Relaxed structures: LiSbHf2O6

Hydrostatic pressure was applied to LiSbHf2O6. The atoms and the lattice relaxed at each pressure.

LiSbHf2O6 (I-42m), at 2 GPa, relaxed in PBEsol (VASP):
{"group": "I-42m", "cell": {"a": 5.535, "c": 8.131}, "sites": [["Hf", "4d", 0, 0.5, 0.25], ["Li", "2a", 0, 0, 0], ["O", "4c", 0, 0.5, 0], ["O", "8i", 0.1705, 0.1705, 0.732], ["Sb", "2b", 0, 0, 0.5]]}

LiSbHf2O6 (I-42m), at 4 GPa, relaxed in PBEsol (VASP):
{"group": "I-42m", "cell": {"a": 5.512, "c": 8.109}, "sites": [["Hf", "4d", 0, 0.5, 0.25], ["Li", "2a", 0, 0, 0], ["O", "4c", 0, 0.5, 0], ["O", "8i", 0.1695, 0.1695, 0.733], ["Sb", "2b", 0, 0, 0.5]]}

LiSbHf2O6 (I-42m), at 8 GPa, relaxed in PBEsol (VASP):
{"group": "I-42m", "cell": {"a": 5.467, "c": 8.066}, "sites": [["Hf", "4d", 0, 0.5, 0.25], ["Li", "2a", 0, 0, 0], ["O", "4c", 0, 0.5, 0], ["O", "8i", 0.1675, 0.1675, 0.7348], ["Sb", "2b", 0, 0, 0.5]]}
